Crystal record: Y2CrNiGe4 (Amm2)

This crystal was derived from Y2FeNiGe4 (Amm2) by replacing Fe by Cr.

Structure relaxed by PBEsol in our DFT code. Relaxed separately: the hybrid HISS (our DFT code), the machine-learned potential SevenNet-0 and r2SCAN (our DFT code).

Computing times, on virtual CPUs of a shared AMD EPYC server
Method | k-points | One run
PBEsol (our DFT code) | 9×9×9 | 2.5 min on 2 CPUs
r2SCAN (our DFT code) | 9×9×9 | 4 min on 2 CPUs
HISS (our DFT code) | 7×7×7 | 2 min on 16 CPUs
SevenNet-0 | n/a | under 1 s on 1 CPU
One run is the wall time to compute the 8-atom cell from scratch, at fixed geometry with those k-points, plus any analysis of its bands, orbitals and charges, which differs between methods.

HISS tends to make a metal's bands too wide and its moments too large, so a GGA is often nearer to measurement. HISS is a doubly range-separated hybrid on PBE, with exact exchange only at middle range. The density of states is a broadened average over interpolated bands, and can be 20% or more from the value at the Fermi level itself. Bulk Y2CrNiGe4 was computed with parallel spins. At its relaxed geometry under PBEsol, the lower of two antiparallel starts ends about 25 meV per magnetic atom lower, so the moment, gap and stability given are not the ground state's.

The crystal is orthorhombic, Amm2 (No. 38), with a = 4.198 Å, b = 4.091 Å, c = 16.896 Å. Its sites are Cr 2a (0, 0, 0.2134); Ni 2b (1/2, 0, 0.5674); Ge 2a (0, 0, 0.6336), 2a (0, 0, 0.3542), 2b (1/2, 0, 0.4341), 2b (1/2, 0, 0.1371); Y 2a (0, 0, 0.0001), 2b (1/2, 0, 0.7889).

Property | PBEsol | HISS | SevenNet-0 | r2SCAN
Formation energy (eV/atom) | −0.529 | n/a | −0.581 | −0.563
Spin moment per atom (μB) | 0.40 | 0.54 | n/a | 0.49
Volume per atom (Å³) | 18.13 | n/a | 18.69 | 18.75
Bulk modulus (GPa) | 97 | n/a | n/a | n/a
Density of states at E_F (states/eV per atom) | 0.57 | 0.22 | n/a | 0.37
Shear modulus (GPa) | 26 | n/a | n/a | n/a

It has no band gap in PBEsol, and the states at the Fermi level are mainly Cr d, Y d and Ge p. It has none in HISS either. VdW-DF2 in the program VASP disagrees on the formation energy, giving −0.316 eV/atom.

At 0 K, PBEsol finds no imaginary vibration at the zone centre, though r2SCAN finds it unstable against strain.